Crystal record: NaMgLa2 (Pmm2)

This crystal was derived from CaMgLa2 (Pmm2) by replacing Ca by Na.

How was it computed?
Our DFT code relaxed the cell in r2SCAN, with our DFT code's soft PAW datasets, plane waves to 500 eV, Gaussian smearing of 0.1 eV. A copy was also relaxed with the hybrid HSE06 (our DFT code).

Computing times, on virtual CPUs of a shared AMD EPYC server
Method | k-points | One run
r2SCAN (our DFT code) | 10×8×5 | 81 s on 1 CPU
MS0 (VASP) | 10×8×5 | not given
r2SCAN+SOC (our DFT code) | 10×8×5 | 2.3 min on 1 CPU
HSE06 (our DFT code) | 8×7×4 | 1.8 min on 2 CPUs
HSEsol (our DFT code) | 8×7×4 | 90 s on 2 CPUs
One run is the wall time to compute the 4-atom cell from scratch, at fixed geometry with those k-points, plus any analysis of its bands, orbitals and charges, which differs between methods.

The plasma energy is the unscreened one, from the bands' slopes on the Fermi surface, which was sampled on a fine grid of its own, and not on the k-mesh. It is not the plasmon's energy, which is shifted by transitions between bands. Among metals that have been measured, Drude fits to optical data mostly come within 10% of such values for simple and noble metals. They are up to about 40% lower for transition metals and their compounds, and lower still for strongly correlated ones. The mean over directions is a root mean square. The product ρλ of resistivity and mean free path follows from the Fermi surface alone, which was sampled on a fine grid of its own, and not on the k-mesh. It assumes one mean free path λ for all electrons, and gives neither ρ nor λ by itself. The smaller it is, the less resistivity a thin film's or wire's surfaces add. As a guide to real films it is rough: among metals that have been measured, fits to resistivity against thickness match it for some, and are larger for most, at times tenfold. The mean over directions is a harmonic one. HSE06 tends to make a metal's bands too wide and its moments too large, so a GGA is often nearer to measurement.

Where are the atoms?
The crystal is orthorhombic (Pmm2). Its primitive cell in JSON:
{"lattice_angstrom": [[3.5827, 0.0, 0.0], [0.0, 4.9328, 0.0], [0.0, 0.0, 7.4155]], "species": ["Mg", "Na", "La", "La"], "fractional": [[0.5, 0.5, 0.2416], [0.0, 0.0, 0.9995], [0.0, 0.0, 0.4842], [0.5, 0.5, 0.7038]]}

What does the calculation predict?
Method | Formation energy (eV/atom) | Volume per atom (Å³) | Drude plasma energy (mean over directions), in eV | Resistivity times mean free path, ρλ (mean over directions), in 10⁻¹⁶ Ω m²
r2SCAN | 0.102 | 32.76 | 4.09 | 15.1
HSE06 | 0.095 | 33.78 | n/a | n/a

It has no band gap in r2SCAN, and the states at the Fermi level are mainly La d. It has none in HSE06 or HSEsol either. LDA in the program VASP disagrees on the volume per atom, giving 29.27 Å³.

What is known of its stability?
At 0 K, PBEsol in our DFT code finds an imaginary vibration in a supercell of 96 atoms, which may only come from too few k-points. In r2SCAN it is unstable against its elements.